Computed properties of CdMnSb2 (P4/nmm)

This crystal was modelled from MgMnSb2 (Cmme; itself made from CaMnBi2 by substitution) by replacing Mg by Cd.

How was it computed?
VASP relaxed the cell in PBEsol, with PBE PAW potentials (Mn_pv, Cd, Sb), a 520 eV cutoff, Gaussian smearing of 0.1 eV. That geometry also served for r2SCAN (VASP). A copy was also relaxed with the machine-learned potential PET-OMat-S.

Computing times, on virtual CPUs of a shared server
Method | k-points | One run
PBEsol (VASP) | 10×10×4 | 2.8 min on 6 CPUs
r2SCAN (VASP) | 10×10×4 | 9.6 min on 8 CPUs
PET-OMat-S | n/a | under 1 s on 1 CPU
One run is the wall time to compute the 8-atom cell from scratch, at fixed geometry with those k-points, plus any analysis of its bands, orbitals and charges, which differs between methods.

A machine-learned potential finds that this structure, once disturbed, distorts and gains at least 128 meV per atom. The density of states is a broadened average over interpolated bands, and can be 20% or more from the value at the Fermi level itself. The formation energy's elemental references include antiferromagnetic fcc Mn. Bulk CdMnSb2 was computed with one antiparallel order, which can lower its symmetry. At its relaxed geometry under PBEsol, the parallel order ends about 95 meV per magnetic atom higher, and no other order was tried.

Where are the atoms?
The crystal is tetragonal (P4/nmm). Its primitive cell in POSCAR format:
CdMnSb2
1.0
2.9871 -2.9871 0
2.9871 2.9871 0
0 0 10.079
Cd Mn Sb
2 2 4
Direct
0.25 0.75 0.268
0.75 0.25 0.732
0.25 0.25 0.5
0.75 0.75 0.5
0.25 0.25 0
0.75 0.75 0
0.25 0.75 0.665
0.75 0.25 0.335

What does the calculation predict?
Property | PBEsol | PET-OMat-S | r2SCAN
Formation energy (eV/atom) | 0.193 | 0.179 | n/a
Volume per atom (Å³) | 22.48 | 23.23 | n/a
Density of states at E_F (states/eV per atom) | 0.50 | n/a | 0.37

It has no band gap in PBEsol, and the states at the Fermi level are mainly Mn d and Sb p. With 13×13×6 k-points in place of 10×10×4, PBEsol gives a density of states at E_F of 0.54 states/eV per atom.

What is known of its stability?
At 0 K, PET-OMat-S finds it unstable, with imaginary vibration at the zone centre (down to 28i cm⁻¹). In PBEsol it is unstable against its elements.